Relaxed structures: HfO2

Films of HfO2 with (110) faces were cut to different thicknesses. Each has the bulk's composition, and bare surfaces. The in-plane lattice was held at the bulk's, and all atoms relaxed.

The (110) surface of HfO2 (Pca21), 3.6 Å film, relaxed in HSE06:
12
Lattice="7.2698 0 0 0 5.0615 0 0 0 15.2194" pbc="T T F"
O 3.975 3.445 6.343
O 1.001 1.158 6.593
O 0.994 3.792 6.752
O 4.819 0.794 6.938
Hf 2.722 4.895 7.036
Hf 6.662 5.035 7.275
Hf 4.394 2.504 7.945
Hf 1.064 2.364 8.183
O 6.236 3.325 8.281
O 2.792 1.261 8.467
O 2.785 3.689 8.626
O 7.081 0.915 8.877

The (110) surface of HfO2 (Pca21), 3.6 Å film, relaxed in PBEsol:
12
Lattice="7.2462 0 0 0 5.0415 0 0 0 15.2194" pbc="T T F"
O 3.982 3.434 6.347
O 1 1.152 6.589
O 0.991 3.772 6.734
O 4.791 0.793 6.923
Hf 2.716 4.879 7.046
Hf 6.633 5.014 7.269
Hf 4.386 2.493 7.95
Hf 1.057 2.358 8.173
O 6.229 3.314 8.296
O 2.782 1.251 8.485
O 2.773 3.673 8.63
O 7.037 0.914 8.873

The (110) surface of HfO2 (Pca21), 3.6 Å film, relaxed in r2SCAN:
12
Lattice="7.2687 0 0 0 5.0595 0 0 0 15.2194" pbc="T T F"
O 3.979 3.441 6.342
O 1 1.161 6.59
O 0.995 3.79 6.746
O 4.816 0.793 6.934
Hf 2.723 4.895 7.039
Hf 6.658 5.033 7.273
Hf 4.395 2.503 7.946
Hf 1.062 2.365 8.18
O 6.238 3.323 8.286
O 2.789 1.26 8.474
O 2.785 3.691 8.629
O 7.075 0.911 8.877

The (110) surface of HfO2 (Pca21), 7.2 Å film, relaxed in HSE06:
24
Lattice="7.2698 0 0 0 5.0615 0 0 0 18.8395" pbc="T T F"
O 1.022 1.173 6.538
O 3.898 3.397 6.547
O 1.114 3.814 6.685
Hf 2.781 4.954 7.037
Hf 6.692 5.039 7.007
O 4.792 0.814 7.06
O 6.306 3.228 7.854
Hf 1.016 2.472 8.192
Hf 4.437 2.529 8.262
O 2.7 1.256 8.629
O 2.73 3.794 8.748
O 7.097 0.707 8.751
O 4.841 1.264 10.092
O 0.474 3.238 10.089
O 4.871 3.787 10.21
Hf 6.555 5.003 10.647
Hf 3.134 5.059 10.578
O 1.265 0.697 10.986
Hf 4.79 2.423 11.802
Hf 0.879 2.508 11.833
O 2.779 3.345 11.78
O 6.457 1.283 12.155
O 3.673 0.867 12.293
O 6.549 3.704 12.301

The (110) surface of HfO2 (Pca21), 7.2 Å film, relaxed in PBEsol:
24
Lattice="7.2462 0 0 0 5.0415 0 0 0 18.8395" pbc="T T F"
O 1.034 1.171 6.541
O 3.877 3.375 6.552
O 1.113 3.795 6.667
Hf 6.675 5.025 7.017
O 4.771 0.805 7.073
Hf 2.771 4.944 7.052
O 6.291 3.208 7.847
Hf 1.019 2.472 8.187
Hf 4.418 2.529 8.268
O 2.692 1.246 8.659
O 7.089 0.702 8.758
O 2.704 3.777 8.754
O 4.843 1.256 10.086
O 0.458 3.222 10.081
O 4.855 3.767 10.18
Hf 3.129 0.008 10.572
Hf 6.528 4.992 10.652
O 1.255 0.687 10.992
Hf 4.776 2.423 11.788
Hf 0.872 2.504 11.822
O 2.775 3.326 11.766
O 6.434 1.274 12.173
O 3.67 0.854 12.288
O 6.513 3.691 12.298

The (110) surface of HfO2 (Pca21), 7.2 Å film, relaxed in r2SCAN:
24
Lattice="7.2687 0 0 0 5.0595 0 0 0 18.8395" pbc="T T F"
O 1.026 1.176 6.536
O 3.892 3.392 6.547
O 1.117 3.812 6.677
Hf 2.78 4.957 7.041
Hf 6.692 5.038 7.008
O 4.79 0.81 7.07
O 6.305 3.22 7.848
Hf 1.018 2.475 8.189
Hf 4.435 2.534 8.266
O 2.697 1.256 8.642
O 7.105 0.699 8.753
O 2.721 3.795 8.752
O 4.849 1.265 10.088
O 0.465 3.229 10.086
O 4.873 3.786 10.197
Hf 3.135 0.004 10.574
Hf 6.552 5.005 10.651
O 1.265 0.69 10.992
Hf 4.79 2.427 11.798
Hf 0.878 2.508 11.831
O 2.78 3.34 11.77
O 6.453 1.282 12.162
O 3.678 0.862 12.292
O 6.544 3.705 12.304

The (110) surface of HfO2 (Pca21), 10.9 Å film, relaxed in HSE06:
36
Lattice="7.2698 0 0 0 5.0615 0 0 0 22.4597" pbc="T T F"
O 1.016 1.182 6.535
O 3.893 3.399 6.545
O 1.114 3.814 6.719
Hf 2.777 4.962 7.004
Hf 6.701 5.052 6.981
O 4.794 0.82 7.053
O 6.299 3.238 7.835
Hf 0.99 2.495 8.262
Hf 4.452 2.526 8.266
O 2.69 1.253 8.61
O 7.089 0.721 8.736
O 2.742 3.803 8.733
O 4.819 1.243 10.102
O 0.412 3.229 10.137
O 4.926 3.785 10.21
Hf 3.118 5.055 10.435
Hf 6.59 5.019 10.602
O 1.285 0.699 10.985
O 2.802 3.23 11.474
Hf 4.767 2.488 11.858
Hf 0.969 2.524 12.024
O 6.431 1.254 12.25
O 3.675 0.699 12.323
O 6.537 3.774 12.357
O 1.345 1.272 13.727
O 4.268 3.252 13.723
O 1.397 3.784 13.849
Hf 3.097 5.025 14.197
Hf 6.905 5.056 14.194
O 5.058 0.707 14.625
O 6.563 3.351 15.407
Hf 1.31 2.432 15.456
Hf 4.656 2.521 15.479
O 2.973 1.283 15.741
O 0.194 0.868 15.915
O 3.071 3.713 15.925

The (110) surface of HfO2 (Pca21), 10.9 Å film, relaxed in PBEsol:
36
Lattice="7.2462 0 0 0 5.0415 0 0 0 22.4597" pbc="T T F"
O 1.027 1.184 6.546
O 3.872 3.378 6.559
O 1.113 3.796 6.706
Hf 2.767 4.955 7.025
Hf 6.684 5.039 6.997
O 4.775 0.813 7.073
O 6.284 3.219 7.832
Hf 0.992 2.496 8.263
Hf 4.434 2.527 8.279
O 2.682 1.249 8.643
O 7.084 0.713 8.75
O 2.715 3.788 8.746
O 4.825 1.232 10.104
O 0.396 3.205 10.139
O 4.911 3.763 10.186
Hf 3.113 0.003 10.441
Hf 6.564 5.006 10.612
O 1.277 0.682 11.004
O 2.797 3.203 11.456
Hf 4.755 2.485 11.848
Hf 0.96 2.524 12.019
O 3.678 0.685 12.321
O 6.409 1.242 12.274
O 6.495 3.753 12.356
O 1.359 1.268 13.714
O 4.236 3.234 13.71
O 1.392 3.77 13.817
Hf 6.886 0.007 14.18
Hf 3.081 5.017 14.197
O 5.036 0.698 14.628
Hf 1.306 2.434 15.434
O 6.545 3.334 15.387
Hf 4.636 2.518 15.463
O 2.96 1.275 15.753
O 0.201 0.857 15.901
O 3.047 3.705 15.914

The (110) surface of HfO2 (Pca21), 10.9 Å film, relaxed in r2SCAN:
36
Lattice="7.2687 0 0 0 5.0595 0 0 0 22.4597" pbc="T T F"
O 1.017 1.187 6.533
O 3.885 3.394 6.547
O 1.115 3.812 6.713
Hf 2.774 4.966 7.008
Hf 6.7 5.052 6.983
O 4.791 0.817 7.064
O 6.296 3.231 7.829
Hf 0.99 2.499 8.261
Hf 4.449 2.531 8.271
O 2.685 1.256 8.622
O 7.096 0.713 8.74
O 2.732 3.805 8.738
O 4.827 1.243 10.1
O 0.403 3.22 10.136
O 4.927 3.783 10.199
Hf 3.118 5.059 10.436
Hf 6.586 5.021 10.605
O 1.284 0.689 10.996
O 2.802 3.219 11.464
Hf 4.769 2.491 11.854
Hf 0.968 2.529 12.024
O 3.683 0.69 12.324
O 6.428 1.253 12.26
O 6.528 3.772 12.36
O 1.354 1.275 13.722
O 4.259 3.242 13.72
O 1.401 3.786 13.838
Hf 6.906 0.001 14.189
Hf 3.096 5.028 14.199
O 5.059 0.701 14.631
O 6.564 3.347 15.396
Hf 1.312 2.437 15.451
Hf 4.655 2.522 15.477
O 2.971 1.282 15.747
O 0.201 0.864 15.913
O 3.069 3.716 15.926
